Relaxed structures: HfPd2In

The amount of Ag in strained HfPd2In was varied, by putting it in place of one In atom in cells of 40 and 16 atoms. In each cell the atoms and the lattice normal to the strained plane relaxed.

HfPd2In (P4/mmm), under +1.6% of biaxial strain in the (001) plane (on the ordered crystal's own axes), relaxed in WC (Quantum ESPRESSO):
{"group": "P4/mmm", "cell": {"a": 3.401, "c": 6.224}, "sites": [["Hf", "1a", 0, 0, 0], ["In", "1b", 0, 0, 0.5], ["Pd", "2h", 0.5, 0.5, 0.2303]]}

HfPd2In (P4/mmm), under +1.6% of biaxial strain in the (001) plane (on the ordered crystal's own axes), relaxed in r2SCAN (our DFT code):
{"group": "P4/mmm", "cell": {"a": 3.401, "c": 6.315}, "sites": [["Hf", "1a", 0, 0, 0], ["In", "1b", 0, 0, 0.5], ["Pd", "2h", 0.5, 0.5, 0.2292]]}

HfPd2In (P4/mmm), under +1.6% of biaxial strain in the (001) plane (on the ordered crystal's own axes), relaxed in HSE06 (our DFT code):
{"group": "P4/mmm", "cell": {"a": 3.401, "c": 6.361}, "sites": [["Hf", "1a", 0, 0, 0], ["In", "1b", 0, 0, 0.5], ["Pd", "2h", 0.5, 0.5, 0.2269]]}

Ag substituting for In in HfPd2In (P4/mmm), under +1.6% of biaxial strain in the (001) plane (on the ordered crystal's own axes), 10% Ag, relaxed in PBEsol (our DFT code):
{"group": "I4/m", "cell": {"a": 10.755, "c": 12.31}, "sites": [["Ag", "2b", 0, 0, 0.5], ["Hf", "4e", 0, 0, 0.2651], ["Hf", "16i", 0.1008, 0.6995, 0.252], ["In", "2a", 0, 0, 0], ["In", "8h", 0.0927, 0.7069, 0], ["In", "8h", 0.1057, 0.6974, 0.5], ["Pd", "8g", 0, 0.5, 0.1334], ["Pd", "16i", 0.097, 0.1935, 0.142], ["Pd", "16i", 0.1008, 0.2052, 0.375]]}

Ag substituting for In in HfPd2In (P4/mmm), under +1.6% of biaxial strain in the (001) plane (on the ordered crystal's own axes), 10% Ag, relaxed in r2SCAN (our DFT code):
{"group": "I4/m", "cell": {"a": 10.755, "c": 12.52}, "sites": [["Ag", "2b", 0, 0, 0.5], ["Hf", "4e", 0, 0, 0.2638], ["Hf", "16i", 0.1006, 0.6996, 0.2519], ["In", "2a", 0, 0, 0], ["In", "8h", 0.0927, 0.7059, 0], ["In", "8h", 0.1045, 0.6983, 0.5], ["Pd", "8g", 0, 0.5, 0.1346], ["Pd", "16i", 0.0973, 0.1939, 0.1416], ["Pd", "16i", 0.1016, 0.2055, 0.3731]]}

Ag substituting for In in HfPd2In (P4/mmm), under +1.6% of biaxial strain in the (001) plane (on the ordered crystal's own axes), 10% Ag, relaxed in HSE06 (our DFT code):
{"group": "I4/m", "cell": {"a": 10.755, "c": 12.606}, "sites": [["Ag", "2b", 0, 0, 0.5], ["Hf", "4e", 0, 0, 0.2634], ["Hf", "16i", 0.1003, 0.6997, 0.2517], ["In", "2a", 0, 0, 0], ["In", "8h", 0.0927, 0.7053, 0], ["In", "8h", 0.104, 0.6982, 0.5], ["Pd", "8g", 0, 0.5, 0.136], ["Pd", "16i", 0.0975, 0.1943, 0.1416], ["Pd", "16i", 0.1024, 0.2061, 0.3718]]}

Ag substituting for In in HfPd2In (P4/mmm), under +1.6% of biaxial strain in the (001) plane (on the ordered crystal's own axes), 25% Ag, relaxed in PBEsol (our DFT code):
{"group": "I4/mmm", "cell": {"a": 6.802, "c": 12.17}, "sites": [["Ag", "2b", 0, 0, 0.5], ["Hf", "4d", 0, 0.5, 0.25], ["Hf", "4e", 0, 0, 0.2592], ["In", "2a", 0, 0, 0], ["In", "4c", 0, 0.5, 0], ["Pd", "16m", 0.2452, 0.2452, 0.1314]]}

Ag substituting for In in HfPd2In (P4/mmm), under +1.6% of biaxial strain in the (001) plane (on the ordered crystal's own axes), 25% Ag, relaxed in WC (Quantum ESPRESSO):
{"group": "I4/mmm", "cell": {"a": 6.802, "c": 12.2}, "sites": [["Ag", "2b", 0, 0, 0.5], ["Hf", "4d", 0, 0.5, 0.25], ["Hf", "4e", 0, 0, 0.2594], ["In", "2a", 0, 0, 0], ["In", "4c", 0, 0.5, 0], ["Pd", "16m", 0.2449, 0.2449, 0.1316]]}

Ag substituting for In in HfPd2In (P4/mmm), under +1.6% of biaxial strain in the (001) plane (on the ordered crystal's own axes), 25% Ag, relaxed in r2SCAN (our DFT code):
{"group": "I4/mmm", "cell": {"a": 6.802, "c": 12.428}, "sites": [["Ag", "2b", 0, 0, 0.5], ["Hf", "4d", 0, 0.5, 0.25], ["Hf", "4e", 0, 0, 0.2586], ["In", "2a", 0, 0, 0], ["In", "4c", 0, 0.5, 0], ["Pd", "16m", 0.2447, 0.2447, 0.1328]]}

Ag substituting for In in HfPd2In (P4/mmm), under +1.6% of biaxial strain in the (001) plane (on the ordered crystal's own axes), 25% Ag, relaxed in HSE06 (our DFT code):
{"group": "I4/mmm", "cell": {"a": 6.802, "c": 12.538}, "sites": [["Ag", "2b", 0, 0, 0.5], ["Hf", "4d", 0, 0.5, 0.25], ["Hf", "4e", 0, 0, 0.2592], ["In", "2a", 0, 0, 0], ["In", "4c", 0, 0.5, 0], ["Pd", "16m", 0.2435, 0.2435, 0.1343]]}
